Computed properties of BaCaHf2O6 (P4mm)

BaCaHf2O6 was derived from BaCaTi2O6 (P4mm; itself made from BaTiO3 by substitution) by replacing Ti by Hf.

How was it computed?
The geometry is from PBE (VASP, 520 eV cutoff) under symmetry constraints. Single-point runs followed with the hybrid HSE06 (VASP) and SCAN (VASP). Values from the machine-learned potential MACE-MPA-0 follow a separate relaxation.

Computing times, on virtual CPUs of a shared server
Method | k-points | One run
PBE (VASP) | 5×5×7 | 2.4 min on 1 CPU
SCAN (VASP) | 5×5×7 | 5.8 min on 1 CPU
HSE06 (VASP) | 3×3×4 | 15 min on 4 CPUs
MACE-MPA-0 | n/a | under 1 s on 1 CPU
One run is the wall time to compute the 10-atom cell from scratch, at fixed geometry with those k-points, plus any analysis of its bands, orbitals and charges, which differs between methods.

A machine-learned potential finds that this structure, once disturbed, distorts and gains at least 19 meV per atom.

Where are the atoms?
The crystal is tetragonal (P4mm). Its primitive cell in extended XYZ format, in Å:
10
Lattice="-5.8737 0 0 0 -5.8737 0 0 0 4.195" pbc="T T T"
O -4.43 -1.444 4.032
O -1.444 -1.444 4.032
O 0 -2.937 1.843
O -1.444 -4.43 4.032
O -4.43 -4.43 4.032
O -2.937 0 1.843
Ca 0 0 1.208
Hf 0 -2.937 3.868
Hf -2.937 0 3.868
Ba -2.937 -2.937 1.783

Ca has 4 O at 2.46 Å; Hf has 6 O at 2.03 to 2.17 Å.

What does the calculation predict?
Band gap (eV): PBE gives 3.44, HSE06 gives 4.97, SCAN gives 3.91
Formation energy (eV/atom): PBE gives −3.334, MACE-MPA-0 gives −3.482
Volume per atom (Å³): PBE gives 14.47, MACE-MPA-0 gives 14.53
Bulk modulus (GPa): MACE-MPA-0 gives 142
Harmonic-mean electron mass (m_e): PBE gives 0.564, SCAN gives 0.567
Harmonic-mean hole mass (m_e): PBE gives 1.77

In PBE the gap is indirect; the valence edge is mainly O p; the conduction edge is mainly Hf d.

What is known of its stability?
At 0 K, MACE-MPA-0 finds it unstable, with imaginary vibration in a supercell of 80 atoms (down to 111i cm⁻¹).